Relaxed structures: MgCu2SiS4

In MgCu2SiS4, one Mg atom in 4 was replaced by Ni, Cd or Pt. All runs used one cell of 32 atoms, in which the atoms and the lattice relaxed.

MgCu2SiS4 (Pmn21), relaxed in r2SCAN (VASP):
{"group": "Pmn2_1", "cell": {"a": 7.527, "b": 6.4, "c": 6.163}, "sites": [["Cu", "4b", 0.2477, 0.8228, 0.0011], ["Mg", "2a", 0, 0.6558, 0.4899], ["S", "2a", 0, 0.305, 0.3393], ["S", "2a", 0, 0.6408, 0.8888], ["S", "4b", 0.2287, 0.1619, 0.8702], ["Si", "2a", 0, 0.3219, 0.9924]]}

Ni substituting for Mg in MgCu2SiS4 (Pmn21), 1 in 4, spin-polarized, relaxed in r2SCAN (VASP):
32
Lattice="0 6.3422 6.1498 0 -6.3872 6.1967 7.4422 0.0225 -6.1733" pbc="T T T"
Cu 5.621 1.176 -3.088
S 5.361 -0.979 -2.269
Cu 1.828 -1.125 -0.052
Cu 5.605 -1.116 -0.013
Mg 3.724 2.201 0.026
S 5.735 -5.328 0.825
S 1.708 1.037 0.801
S 5.733 1.038 0.818
S 3.716 -1.933 0.992
Si 3.779 -2.068 3.127
Cu 5.595 1.017 3.111
Cu 1.822 1.153 3.085
Si 3.663 4.296 3.103
Mg 0 -2.146 3.212
S 3.746 2.256 3.747
S 3.696 -4.109 3.77
S 1.848 5.204 3.827
S 5.595 -1.161 3.851
S 2.081 -1.001 3.904
S 0 2.041 4.104
Cu 5.615 -1.147 6.121
Cu 1.837 -1.139 6.16
Mg 3.718 2.179 6.2
Si 0 -4.299 6.254
Si 0 2.058 6.257
S 0 -2.262 6.92
S 0 4.083 6.912
S 1.709 1.016 6.992
S 3.726 -1.955 7.165
Ni 0 -2.385 9.214
Cu 1.847 0.994 9.285
S 0 1.95 10.268

Ni substituting for Mg in MgCu2SiS4 (Pmn21), 1 in 4, spin-polarized, relaxed in PBEsol (VASP):
32
Lattice="0 6.2775 6.0993 0 -6.3297 6.1537 7.4211 0.0261 -6.1265" pbc="T T T"
Cu 5.61 1.171 -3.056
S 5.349 -0.949 -2.234
Cu 1.825 -1.125 -0.06
Cu 5.612 -1.128 -0.009
Mg 3.712 2.175 0.022
S 5.714 -5.301 0.835
S 1.707 1.003 0.808
S 5.72 1.01 0.819
S 3.708 -1.886 0.962
Si 3.774 -2.044 3.103
Cu 5.583 0.999 3.09
Cu 1.811 1.145 3.071
Si 3.647 4.26 3.076
Mg 0 -2.123 3.198
S 3.683 -4.1 3.723
S 3.738 2.204 3.696
S 5.605 -1.156 3.819
S 1.816 5.147 3.792
S 2.072 -0.975 3.893
S 0 2.058 4.024
Cu 1.809 -1.154 6.118
Cu 5.596 -1.151 6.066
Mg 3.709 2.149 6.148
Si 0 -4.258 6.228
Si 0 2.036 6.186
S 0 4.067 6.848
S 0 -2.226 6.924
S 1.701 0.984 6.945
S 3.713 -1.912 7.089
Ni 0 -2.32 9.162
Cu 1.838 0.973 9.216
S 0 1.902 10.182

Cd substituting for Mg in MgCu2SiS4 (Pmn21), 1 in 4, relaxed in r2SCAN (VASP):
32
Lattice="0 6.4169 6.1876 0 -6.4166 6.1873 7.5554 -0.0002 -6.1874" pbc="T T T"
Cu 5.642 1.127 -3.1
S 5.513 -1.052 -2.305
Cu 1.884 -1.132 0.024
Cu 5.663 -1.122 -0.023
Mg 3.779 2.208 0.065
S 5.833 -5.366 0.807
S 5.825 1.039 0.814
S 1.723 1.051 0.807
S 3.789 -1.963 1.004
Mg 0 -2.231 3.143
Si 3.776 -2.063 3.145
Cu 1.913 1.127 3.088
Cu 5.631 1.15 3.088
Si 3.78 4.353 3.145
S 3.792 -4.105 3.788
S 3.764 2.312 3.788
S 2.042 -1.052 3.883
S 5.457 -1.001 3.934
S 2.098 5.415 3.935
S 0 1.881 4.111
Si 0 -4.355 6.214
Cu 1.892 -1.122 6.164
Cu 5.672 -1.132 6.211
Si 0 2.055 6.243
Mg 3.777 2.208 6.252
S 0 -2.29 6.779
S 0 4.107 6.864
S 1.73 1.039 7.001
S 3.767 -1.963 7.192
Cd 0 -2.204 9.313
Cu 1.925 1.151 9.276
S 0 1.933 10.263

Cd substituting for Mg in MgCu2SiS4 (Pmn21), 1 in 4, relaxed in PBEsol (VASP):
32
Lattice="0 6.3639 6.1516 0 -6.3638 6.1516 7.5271 0 -6.1516" pbc="T T T"
Cu 5.622 1.123 -3.081
S 5.489 -1.023 -2.276
Cu 1.875 -1.128 0.021
Cu 5.644 -1.12 -0.02
Mg 3.765 2.19 0.064
S 5.806 -5.341 0.815
S 1.721 1.023 0.815
S 5.801 1.013 0.821
S 3.773 -1.92 0.982
Mg 0 -2.207 3.128
Si 3.768 -2.043 3.127
Cu 1.905 1.123 3.071
Cu 5.614 1.145 3.073
Si 3.759 4.321 3.127
S 3.776 -4.096 3.751
S 3.752 2.268 3.751
S 2.038 -1.023 3.875
S 5.459 -0.984 3.918
S 2.068 5.38 3.918
S 0 1.851 4.068
Cu 1.883 -1.12 6.131
Si 0 -4.322 6.184
Cu 5.652 -1.127 6.172
Si 0 2.039 6.208
Mg 3.762 2.19 6.215
S 0 -2.248 6.741
S 0 4.098 6.815
S 1.726 1.013 6.972
S 3.754 -1.92 7.133
Cu 1.913 1.145 9.224
Cd 0 -2.198 9.256
S 0 1.899 10.192

Pt substituting for Mg in MgCu2SiS4 (Pmn21), 1 in 4, relaxed in r2SCAN (VASP):
32
Lattice="0 6.2077 6.0969 0 -6.3882 6.2812 7.5469 0.0903 -6.1891" pbc="T T T"
Cu 5.746 1.218 -3.09
S 5.464 -0.944 -2.278
Cu 1.852 -1.097 -0.056
Cu 5.648 -1.084 -0.02
Mg 3.78 2.156 -0.019
S 1.717 1.064 0.796
S 5.83 -5.234 0.888
S 5.809 1.051 0.86
S 3.755 -1.909 0.999
Si 3.762 4.204 3.045
Si 3.785 -2.094 3.137
Cu 1.801 1.128 3.099
Cu 5.664 0.922 3.15
Mg 0 -2.182 3.253
S 3.802 2.161 3.712
S 3.745 -4.137 3.804
S 1.945 5.052 3.764
S 5.602 -1.246 3.856
S 2.083 -1.035 3.911
S 0 1.94 4.196
Cu 5.695 -1.188 6.133
Cu 1.899 -1.174 6.169
Mg 3.767 2.066 6.17
Si 0 -4.271 6.331
Si 0 1.971 6.333
S 0 -2.173 6.874
S 0 4.019 6.892
S 1.737 0.96 7.05
S 3.791 -1.999 7.188
Pt 0 -2.576 9.17
Cu 1.883 0.832 9.339
S 0 1.781 10.291

Pt substituting for Mg in MgCu2SiS4 (Pmn21), 1 in 4, relaxed in PBEsol (VASP):
32
Lattice="0 6.1512 6.0574 0 -6.3397 6.2503 7.5162 0.0942 -6.1539" pbc="T T T"
Cu 5.715 1.224 -3.08
S 5.436 -0.906 -2.256
Cu 1.849 -1.102 -0.053
Cu 5.625 -1.074 -0.024
Mg 3.765 2.137 -0.026
S 1.717 1.031 0.8
S 5.799 -5.215 0.897
S 5.78 1.026 0.876
S 3.744 -1.866 0.976
Si 3.734 4.176 3.023
Si 3.782 -2.07 3.119
Cu 5.645 0.916 3.143
Cu 1.801 1.13 3.074
Mg 0 -2.161 3.246
S 3.787 2.121 3.673
S 1.901 5.006 3.743
S 3.729 -4.124 3.77
S 5.615 -1.239 3.84
S 2.08 -1.001 3.898
S 0 1.895 4.161
Cu 1.891 -1.168 6.13
Cu 5.668 -1.196 6.101
Mg 3.751 2.042 6.128
Si 0 -4.242 6.312
Si 0 1.947 6.306
S 0 -2.138 6.837
S 0 4.006 6.841
S 1.736 0.932 7.03
S 3.772 -1.96 7.13
Pt 0 -2.59 9.104
Cu 1.871 0.822 9.297
S 0 1.738 10.224
